Relaxed structures: Ga2AlIn2Sb5

In Ga2AlIn2Sb5, every Sb atom was replaced by N or As. Each began in the structure of Ga2AlIn2Sb5, and the atoms and the lattice relaxed within its symmetry.

Ga2AlIn2Sb5 (R3m), relaxed in AM05 (VASP):
{"group": "R3m", "cell": {"a": 4.458, "c": 54.681}, "sites": [["Al", "3a", 0, 0, 0.1973], ["Ga", "3a", 0, 0, 0.4025], ["Ga", "3a", 0, 0, 0.7997], ["In", "3a", 0, 0, 0.0023], ["In", "3a", 0, 0, 0.5985], ["Sb", "3a", 0, 0, 0.054], ["Sb", "3a", 0, 0, 0.2461], ["Sb", "3a", 0, 0, 0.4512], ["Sb", "3a", 0, 0, 0.6499], ["Sb", "3a", 0, 0, 0.8485]]}

Ga2AlIn2Sb5 (R3m), relaxed in r2SCAN+SOC (our DFT code):
{"group": "R3m", "cell": {"a": 4.461, "c": 54.79}, "sites": [["Al", "3a", 0, 0, 0.1972], ["Ga", "3a", 0, 0, 0.4026], ["Ga", "3a", 0, 0, 0.7998], ["In", "3a", 0, 0, 0.0024], ["In", "3a", 0, 0, 0.5984], ["Sb", "3a", 0, 0, 0.054], ["Sb", "3a", 0, 0, 0.2459], ["Sb", "3a", 0, 0, 0.4512], ["Sb", "3a", 0, 0, 0.6498], ["Sb", "3a", 0, 0, 0.8486]]}

Ga2AlIn2Sb5 (R3m), relaxed in HISS (our DFT code):
{"group": "R3m", "cell": {"a": 4.429, "c": 54.449}, "sites": [["Al", "3a", 0, 0, 0.8026], ["Ga", "3a", 0, 0, 0.2001], ["Ga", "3a", 0, 0, 0.5974], ["In", "3a", 0, 0, 0.4015], ["In", "3a", 0, 0, 0.9978], ["Sb", "3a", 0, 0, 0.1514], ["Sb", "3a", 0, 0, 0.3501], ["Sb", "3a", 0, 0, 0.5489], ["Sb", "3a", 0, 0, 0.7539], ["Sb", "3a", 0, 0, 0.9462]]}

Ga2AlIn2N5 (R3m), relaxed in r2SCAN (our DFT code):
{"group": "R3m", "cell": {"a": 3.295, "c": 40.888}, "sites": [["Al", "3a", 0, 0, 0.8039], ["Ga", "3a", 0, 0, 0.1988], ["Ga", "3a", 0, 0, 0.595], ["In", "3a", 0, 0, 0.4037], ["In", "3a", 0, 0, 0.9965], ["N", "3a", 0, 0, 0.1511], ["N", "3a", 0, 0, 0.3514], ["N", "3a", 0, 0, 0.5475], ["N", "3a", 0, 0, 0.7585], ["N", "3a", 0, 0, 0.9434]]}

Ga2AlIn2N5 (R3m), relaxed in PBEsol (our DFT code):
{"group": "R3m", "cell": {"a": 3.294, "c": 40.835}, "sites": [["Al", "3a", 0, 0, 0.1961], ["Ga", "3a", 0, 0, 0.4048], ["Ga", "3a", 0, 0, 0.8011], ["In", "3a", 0, 0, 0.0034], ["In", "3a", 0, 0, 0.5964], ["N", "3a", 0, 0, 0.0565], ["N", "3a", 0, 0, 0.2417], ["N", "3a", 0, 0, 0.4524], ["N", "3a", 0, 0, 0.6486], ["N", "3a", 0, 0, 0.8489]]}

Ga2AlIn2N5 (R3m), relaxed in r2SCAN+SOC (our DFT code):
{"group": "R3m", "cell": {"a": 3.295, "c": 40.883}, "sites": [["Al", "3a", 0, 0, 0.8039], ["Ga", "3a", 0, 0, 0.1988], ["Ga", "3a", 0, 0, 0.595], ["In", "3a", 0, 0, 0.4037], ["In", "3a", 0, 0, 0.9965], ["N", "3a", 0, 0, 0.1511], ["N", "3a", 0, 0, 0.3514], ["N", "3a", 0, 0, 0.5475], ["N", "3a", 0, 0, 0.7585], ["N", "3a", 0, 0, 0.9434]]}

Ga2AlIn2N5 (R3m), relaxed in TM (VASP):
{"group": "R3m", "cell": {"a": 3.296, "c": 41.027}, "sites": [["Al", "3a", 0, 0, 0.8041], ["Ga", "3a", 0, 0, 0.1988], ["Ga", "3a", 0, 0, 0.595], ["In", "3a", 0, 0, 0.4037], ["In", "3a", 0, 0, 0.9963], ["N", "3a", 0, 0, 0.151], ["N", "3a", 0, 0, 0.3516], ["N", "3a", 0, 0, 0.5475], ["N", "3a", 0, 0, 0.7588], ["N", "3a", 0, 0, 0.9433]]}

Ga2AlIn2N5 (R3m), relaxed in HSE06 (our DFT code):
{"group": "R3m", "cell": {"a": 3.293, "c": 40.77}, "sites": [["Al", "3a", 0, 0, 0.8037], ["Ga", "3a", 0, 0, 0.1988], ["Ga", "3a", 0, 0, 0.5952], ["In", "3a", 0, 0, 0.4037], ["In", "3a", 0, 0, 0.9968], ["N", "3a", 0, 0, 0.151], ["N", "3a", 0, 0, 0.3514], ["N", "3a", 0, 0, 0.5476], ["N", "3a", 0, 0, 0.7582], ["N", "3a", 0, 0, 0.9437]]}

Ga2AlIn2N5 (R3m), relaxed in HISS (our DFT code):
{"group": "R3m", "cell": {"a": 3.272, "c": 40.49}, "sites": [["Al", "3a", 0, 0, 0.1964], ["Ga", "3a", 0, 0, 0.4048], ["Ga", "3a", 0, 0, 0.8011], ["In", "3a", 0, 0, 0.0032], ["In", "3a", 0, 0, 0.5964], ["N", "3a", 0, 0, 0.0562], ["N", "3a", 0, 0, 0.242], ["N", "3a", 0, 0, 0.4524], ["N", "3a", 0, 0, 0.6487], ["N", "3a", 0, 0, 0.8489]]}

Ga2AlIn2As5 (R3m), relaxed in r2SCAN (our DFT code):
{"group": "R3m", "cell": {"a": 4.131, "c": 50.808}, "sites": [["Al", "3a", 0, 0, 0.8031], ["As", "3a", 0, 0, 0.1514], ["As", "3a", 0, 0, 0.3504], ["As", "3a", 0, 0, 0.5485], ["As", "3a", 0, 0, 0.755], ["As", "3a", 0, 0, 0.9455], ["Ga", "3a", 0, 0, 0.1999], ["Ga", "3a", 0, 0, 0.5969], ["In", "3a", 0, 0, 0.402], ["In", "3a", 0, 0, 0.9975]]}

Ga2AlIn2As5 (R3m), relaxed in PBEsol (our DFT code):
{"group": "R3m", "cell": {"a": 4.123, "c": 50.677}, "sites": [["Al", "3a", 0, 0, 0.1969], ["As", "3a", 0, 0, 0.0545], ["As", "3a", 0, 0, 0.2452], ["As", "3a", 0, 0, 0.4515], ["As", "3a", 0, 0, 0.6496], ["As", "3a", 0, 0, 0.8486], ["Ga", "3a", 0, 0, 0.403], ["Ga", "3a", 0, 0, 0.8], ["In", "3a", 0, 0, 0.0026], ["In", "3a", 0, 0, 0.5981]]}

Ga2AlIn2As5 (R3m), relaxed in AM05 (VASP):
{"group": "R3m", "cell": {"a": 4.133, "c": 50.778}, "sites": [["Al", "3a", 0, 0, 0.803], ["As", "3a", 0, 0, 0.1514], ["As", "3a", 0, 0, 0.3503], ["As", "3a", 0, 0, 0.5486], ["As", "3a", 0, 0, 0.7547], ["As", "3a", 0, 0, 0.9456], ["Ga", "3a", 0, 0, 0.2], ["Ga", "3a", 0, 0, 0.597], ["In", "3a", 0, 0, 0.4019], ["In", "3a", 0, 0, 0.9975]]}

Ga2AlIn2As5 (R3m), relaxed in r2SCAN+SOC (our DFT code):
{"group": "R3m", "cell": {"a": 4.13, "c": 50.8}, "sites": [["Al", "3a", 0, 0, 0.8031], ["As", "3a", 0, 0, 0.1514], ["As", "3a", 0, 0, 0.3504], ["As", "3a", 0, 0, 0.5485], ["As", "3a", 0, 0, 0.7549], ["As", "3a", 0, 0, 0.9455], ["Ga", "3a", 0, 0, 0.1999], ["Ga", "3a", 0, 0, 0.5969], ["In", "3a", 0, 0, 0.402], ["In", "3a", 0, 0, 0.9975]]}

Ga2AlIn2As5 (R3m), relaxed in TM (VASP):
{"group": "R3m", "cell": {"a": 4.112, "c": 50.644}, "sites": [["Al", "3a", 0, 0, 0.1966], ["As", "3a", 0, 0, 0.0549], ["As", "3a", 0, 0, 0.2447], ["As", "3a", 0, 0, 0.4517], ["As", "3a", 0, 0, 0.6495], ["As", "3a", 0, 0, 0.8484], ["Ga", "3a", 0, 0, 0.4035], ["Ga", "3a", 0, 0, 0.7999], ["In", "3a", 0, 0, 0.0029], ["In", "3a", 0, 0, 0.5979]]}

Ga2AlIn2As5 (R3m), relaxed in HSE06 (our DFT code):
{"group": "R3m", "cell": {"a": 4.136, "c": 50.859}, "sites": [["Al", "3a", 0, 0, 0.8029], ["As", "3a", 0, 0, 0.1513], ["As", "3a", 0, 0, 0.3504], ["As", "3a", 0, 0, 0.5485], ["As", "3a", 0, 0, 0.7548], ["As", "3a", 0, 0, 0.9457], ["Ga", "3a", 0, 0, 0.1998], ["Ga", "3a", 0, 0, 0.597], ["In", "3a", 0, 0, 0.402], ["In", "3a", 0, 0, 0.9976]]}

Ga2AlIn2As5 (R3m), relaxed in HISS (our DFT code):
{"group": "R3m", "cell": {"a": 4.107, "c": 50.532}, "sites": [["Al", "3a", 0, 0, 0.1971], ["As", "3a", 0, 0, 0.0543], ["As", "3a", 0, 0, 0.2453], ["As", "3a", 0, 0, 0.4514], ["As", "3a", 0, 0, 0.6497], ["As", "3a", 0, 0, 0.8486], ["Ga", "3a", 0, 0, 0.403], ["Ga", "3a", 0, 0, 0.8001], ["In", "3a", 0, 0, 0.0024], ["In", "3a", 0, 0, 0.5981]]}

Ga2AlIn2As5 (R3m), held on the lattice of Ga2AlIn2Sb5, relaxed in r2SCAN (our DFT code):
{"group": "R3m", "cell": {"a": 4.461, "c": 54.786}, "sites": [["Al", "3a", 0, 0, 0.8022], ["As", "3a", 0, 0, 0.1509], ["As", "3a", 0, 0, 0.3504], ["As", "3a", 0, 0, 0.5486], ["As", "3a", 0, 0, 0.7544], ["As", "3a", 0, 0, 0.9461], ["Ga", "3a", 0, 0, 0.1994], ["Ga", "3a", 0, 0, 0.5968], ["In", "3a", 0, 0, 0.4026], ["In", "3a", 0, 0, 0.9985]]}

Ga2AlIn2As5 (R3m), held on the lattice of Ga2AlIn2Sb5, relaxed in PBEsol (our DFT code):
{"group": "R3m", "cell": {"a": 4.444, "c": 54.494}, "sites": [["Al", "3a", 0, 0, 0.8023], ["As", "3a", 0, 0, 0.151], ["As", "3a", 0, 0, 0.3504], ["As", "3a", 0, 0, 0.5487], ["As", "3a", 0, 0, 0.7543], ["As", "3a", 0, 0, 0.9461], ["Ga", "3a", 0, 0, 0.1995], ["Ga", "3a", 0, 0, 0.597], ["In", "3a", 0, 0, 0.4024], ["In", "3a", 0, 0, 0.9984]]}

Ga2AlIn2As5 (R3m), held on the lattice of Ga2AlIn2Sb5, relaxed in r2SCAN+SOC (our DFT code):
{"group": "R3m", "cell": {"a": 4.461, "c": 54.789}, "sites": [["Al", "3a", 0, 0, 0.1978], ["As", "3a", 0, 0, 0.0539], ["As", "3a", 0, 0, 0.2456], ["As", "3a", 0, 0, 0.4514], ["As", "3a", 0, 0, 0.6496], ["As", "3a", 0, 0, 0.8491], ["Ga", "3a", 0, 0, 0.4032], ["Ga", "3a", 0, 0, 0.8006], ["In", "3a", 0, 0, 0.0015], ["In", "3a", 0, 0, 0.5974]]}

Ga2AlIn2As5 (R3m), held on the lattice of Ga2AlIn2Sb5, relaxed in HSE06 (our DFT code):
{"group": "R3m", "cell": {"a": 4.458, "c": 54.782}, "sites": [["Al", "3a", 0, 0, 0.8021], ["As", "3a", 0, 0, 0.1509], ["As", "3a", 0, 0, 0.3505], ["As", "3a", 0, 0, 0.5486], ["As", "3a", 0, 0, 0.7543], ["As", "3a", 0, 0, 0.9463], ["Ga", "3a", 0, 0, 0.1993], ["Ga", "3a", 0, 0, 0.597], ["In", "3a", 0, 0, 0.4025], ["In", "3a", 0, 0, 0.9986]]}

Ga2AlIn2As5 (R3m), held on the lattice of Ga2AlIn2Sb5, relaxed in HISS (our DFT code):
{"group": "R3m", "cell": {"a": 4.429, "c": 54.442}, "sites": [["Al", "3a", 0, 0, 0.1978], ["As", "3a", 0, 0, 0.0537], ["As", "3a", 0, 0, 0.2459], ["As", "3a", 0, 0, 0.4513], ["As", "3a", 0, 0, 0.6496], ["As", "3a", 0, 0, 0.849], ["Ga", "3a", 0, 0, 0.403], ["Ga", "3a", 0, 0, 0.8006], ["In", "3a", 0, 0, 0.0015], ["In", "3a", 0, 0, 0.5976]]}
